Relaxed structures: HfWO5

Biaxial strain was applied to HfWO5 in the (010) plane. Positive strain is tensile. Indices refer to the conventional cell of the ordered crystal (Pm). The atoms and the rest of the lattice relaxed, so that the only stress is the imposed one.

HfWO5 (Pm), -1% biaxial strain in the (010) plane, relaxed in PBEsol (Quantum ESPRESSO):
{"group": "Pm", "cell": {"a": 3.84, "b": 3.797, "c": 6.479, "beta": 98.65}, "sites": [["Hf", "1a", 0.7011, 0, 0.788], ["O", "1a", 0.2443, 0, 0.907], ["O", "1a", 0.3941, 0, 0.493], ["O", "1a", 0.7947, 0, 0.1625], ["O", "1b", 0.3087, 0.5, 0.2057], ["O", "1b", 0.7751, 0.5, 0.7285], ["W", "1a", 0.2821, 0, 0.2155]]}

HfWO5 (Pm), -2% biaxial strain in the (010) plane, relaxed in PBEsol (Quantum ESPRESSO) (doubtful):
{"group": "Pm", "cell": {"a": 3.802, "b": 3.802, "c": 6.414, "beta": 98.65}, "sites": [["Hf", "1a", 0.7049, 0, 0.7866], ["O", "1a", 0.2455, 0, 0.9061], ["O", "1a", 0.3841, 0, 0.4965], ["O", "1a", 0.7935, 0, 0.1619], ["O", "1b", 0.3092, 0.5, 0.2074], ["O", "1b", 0.7772, 0.5, 0.7251], ["W", "1a", 0.2856, 0, 0.2164]]}

HfWO5 (Pm), -3% biaxial strain in the (010) plane, relaxed in PBEsol (Quantum ESPRESSO):
{"group": "Pm", "cell": {"a": 3.763, "b": 3.803, "c": 6.348, "beta": 98.65}, "sites": [["Hf", "1a", 0.7077, 0, 0.7848], ["O", "1a", 0.2463, 0, 0.9054], ["O", "1a", 0.364, 0, 0.5011], ["O", "1a", 0.7954, 0, 0.1606], ["O", "1b", 0.3155, 0.5, 0.2102], ["O", "1b", 0.7771, 0.5, 0.7194], ["W", "1a", 0.294, 0, 0.2185]]}

HfWO5 (Pm), -3% biaxial strain in the (010) plane, other dimensions held, relaxed in PBEsol (Quantum ESPRESSO) (doubtful):
{"group": "Pm", "cell": {"a": 3.763, "b": 3.792, "c": 6.348, "beta": 98.65}, "sites": [["Hf", "1a", 0.707, 0, 0.7845], ["O", "1a", 0.2461, 0, 0.906], ["O", "1a", 0.3594, 0, 0.5017], ["O", "1a", 0.7959, 0, 0.1605], ["O", "1b", 0.3219, 0.5, 0.211], ["O", "1b", 0.7773, 0.5, 0.7174], ["W", "1a", 0.2925, 0, 0.219]]}
